Relaxed structures: MgCl2

Hydrostatic pressure was applied to MgCl2. The atoms and the lattice relaxed at each pressure.

MgCl2 (R-3m), relaxed in BLYP+D3(BJ) (SIESTA):
{"group": "R-3m", "cell": {"a": 3.635, "c": 17.025}, "sites": [["Cl", "6c", 0, 0, 0.2516], ["Mg", "3a", 0, 0, 0]]}

MgCl2 (R-3m), at 1 GPa, relaxed in PBE+D3(BJ) (VASP):
{"group": "R-3m", "cell": {"a": 3.59, "c": 17.081}, "sites": [["Cl", "6c", 0, 0, 0.2528], ["Mg", "3a", 0, 0, 0]]}

MgCl2 (R-3m), at 1 GPa, relaxed in LDA (Quantum ESPRESSO):
{"group": "R-3m", "cell": {"a": 3.543, "c": 16.667}, "sites": [["Cl", "6c", 0, 0, 0.2516], ["Mg", "3a", 0, 0, 0]]}

MgCl2 (R-3m), at 1 GPa, relaxed in r2SCAN+rVV10 (VASP):
{"group": "R-3m", "cell": {"a": 3.59, "c": 17.041}, "sites": [["Cl", "6c", 0, 0, 0.2531], ["Mg", "3a", 0, 0, 0]]}

MgCl2 (R-3m), at 1 GPa, relaxed in BLYP+D3(BJ) (SIESTA):
{"group": "R-3m", "cell": {"a": 3.609, "c": 16.747}, "sites": [["Cl", "6c", 0, 0, 0.2503], ["Mg", "3a", 0, 0, 0]]}

MgCl2 (R-3m), at 2 GPa, relaxed in PBE+D3(BJ) (VASP):
{"group": "R-3m", "cell": {"a": 3.567, "c": 16.775}, "sites": [["Cl", "6c", 0, 0, 0.2513], ["Mg", "3a", 0, 0, 0]]}

MgCl2 (R-3m), at 2 GPa, relaxed in LDA (Quantum ESPRESSO):
{"group": "R-3m", "cell": {"a": 3.521, "c": 16.405}, "sites": [["Cl", "6c", 0, 0, 0.2503], ["Mg", "3a", 0, 0, 0]]}

MgCl2 (R-3m), at 2 GPa, relaxed in r2SCAN+rVV10 (VASP):
{"group": "R-3m", "cell": {"a": 3.567, "c": 16.765}, "sites": [["Cl", "6c", 0, 0, 0.2518], ["Mg", "3a", 0, 0, 0]]}

MgCl2 (R-3m), at 2 GPa, relaxed in BLYP+D3(BJ) (SIESTA):
{"group": "R-3m", "cell": {"a": 3.586, "c": 16.549}, "sites": [["Cl", "6c", 0, 0, 0.2493], ["Mg", "3a", 0, 0, 0]]}

MgCl2 (R-3m), at 4 GPa, relaxed in PBE+D3(BJ) (VASP):
{"group": "R-3m", "cell": {"a": 3.524, "c": 16.373}, "sites": [["Cl", "6c", 0, 0, 0.2493], ["Mg", "3a", 0, 0, 0]]}

MgCl2 (R-3m), at 4 GPa, relaxed in LDA (Quantum ESPRESSO):
{"group": "R-3m", "cell": {"a": 3.482, "c": 16.069}, "sites": [["Cl", "6c", 0, 0, 0.2484], ["Mg", "3a", 0, 0, 0]]}

MgCl2 (R-3m), at 4 GPa, relaxed in r2SCAN+rVV10 (VASP):
{"group": "R-3m", "cell": {"a": 3.527, "c": 16.389}, "sites": [["Cl", "6c", 0, 0, 0.2499], ["Mg", "3a", 0, 0, 0]]}

MgCl2 (R-3m), at 4 GPa, relaxed in BLYP+D3(BJ) (SIESTA):
{"group": "R-3m", "cell": {"a": 3.543, "c": 16.255}, "sites": [["Cl", "6c", 0, 0, 0.2479], ["Mg", "3a", 0, 0, 0]]}
